Relaxed structures: La4CuZn

One point defect at a time was put into La4CuZn: La-on-Cu antisite; Cu-on-Zn antisite; La-on-Zn antisite. The perfect cell has 24 atoms. Its lattice was held, and the atoms relaxed.

La4CuZn (P4/mmm), relaxed in PBEsol:
{"group": "P4/mmm", "cell": {"a": 3.708, "c": 11.612}, "sites": [["Cu", "1a", 0, 0, 0], ["La", "2g", 0, 0, 0.3506], ["La", "2h", 0.5, 0.5, 0.1407], ["Zn", "1d", 0.5, 0.5, 0.5]]}

A neutral La-on-Cu antisite in La4CuZn (P4/mmm), 24-atom cell, relaxed in r2SCAN:
{"group": "I4mm", "cell": {"a": 7.562, "c": 25.233}, "sites": [["Cu", "2a", 0, 0, 0.5173], ["Cu", "4b", 0, 0.5, 0.0007], ["La", "2a", 0, 0, 0.1892], ["La", "2a", 0, 0, 0.3122], ["La", "2a", 0, 0, 0.6678], ["La", "2a", 0, 0, 0.8295], ["La", "2a", 0, 0, 0.9722], ["La", "4b", 0, 0.5, 0.1774], ["La", "4b", 0, 0.5, 0.32], ["La", "8c", 0.2166, 0.2166, 0.4313], ["La", "8c", 0.2496, 0.2496, 0.5708], ["Zn", "8c", 0.2307, 0.2307, 0.7497]]}

A neutral La-on-Cu antisite in La4CuZn (P4/mmm), 24-atom cell, relaxed in PBEsol:
{"group": "I4mm", "cell": {"a": 7.417, "c": 23.223}, "sites": [["Cu", "2a", 0, 0, 0.5181], ["Cu", "4b", 0, 0.5, 0.0049], ["La", "2a", 0, 0, 0.1786], ["La", "2a", 0, 0, 0.314], ["La", "2a", 0, 0, 0.6745], ["La", "2a", 0, 0, 0.8302], ["La", "2a", 0, 0, 0.9775], ["La", "4b", 0, 0.5, 0.1689], ["La", "4b", 0, 0.5, 0.3215], ["La", "8c", 0.2202, 0.2202, 0.4299], ["La", "8c", 0.2472, 0.2472, 0.5751], ["Zn", "8c", 0.2411, 0.2411, 0.7472]]}

A neutral Cu-on-Zn antisite in La4CuZn (P4/mmm), 24-atom cell, relaxed in r2SCAN:
{"group": "I4/mmm", "cell": {"a": 7.562, "c": 25.233}, "sites": [["Cu", "2b", 0, 0, 0.5], ["Cu", "8f", 0.25, 0.25, 0.25], ["La", "4e", 0, 0, 0.1827], ["La", "4e", 0, 0, 0.3115], ["La", "8g", 0, 0.5, 0.1852], ["La", "16m", 0.2459, 0.2459, 0.4322], ["Zn", "2a", 0, 0, 0], ["Zn", "4c", 0, 0.5, 0]]}

A neutral Cu-on-Zn antisite in La4CuZn (P4/mmm), 24-atom cell, relaxed in PBEsol:
{"group": "I4/mmm", "cell": {"a": 7.417, "c": 23.223}, "sites": [["Cu", "2b", 0, 0, 0.5], ["Cu", "8f", 0.25, 0.25, 0.25], ["La", "4e", 0, 0, 0.1751], ["La", "4e", 0, 0, 0.317], ["La", "8g", 0, 0.5, 0.1794], ["La", "16m", 0.2461, 0.2461, 0.4261], ["Zn", "2a", 0, 0, 0], ["Zn", "4c", 0, 0.5, 0]]}

A neutral La-on-Zn antisite in La4CuZn (P4/mmm), 24-atom cell, relaxed in r2SCAN:
{"group": "I4/mmm", "cell": {"a": 7.562, "c": 25.233}, "sites": [["Cu", "8f", 0.25, 0.25, 0.25], ["La", "2b", 0, 0, 0.5], ["La", "4e", 0, 0, 0.1897], ["La", "4e", 0, 0, 0.3198], ["La", "8g", 0, 0.5, 0.1823], ["La", "16m", 0.2299, 0.2299, 0.0758], ["Zn", "2a", 0, 0, 0], ["Zn", "4c", 0, 0.5, 0]]}

A neutral La-on-Zn antisite in La4CuZn (P4/mmm), 24-atom cell, relaxed in PBEsol:
{"group": "I4/mmm", "cell": {"a": 7.417, "c": 23.223}, "sites": [["Cu", "8f", 0.25, 0.25, 0.25], ["La", "2b", 0, 0, 0.5], ["La", "4e", 0, 0, 0.1861], ["La", "4e", 0, 0, 0.3249], ["La", "8g", 0, 0.5, 0.1778], ["La", "16m", 0.2355, 0.2355, 0.0782], ["Zn", "2a", 0, 0, 0], ["Zn", "4c", 0, 0.5, 0]]}
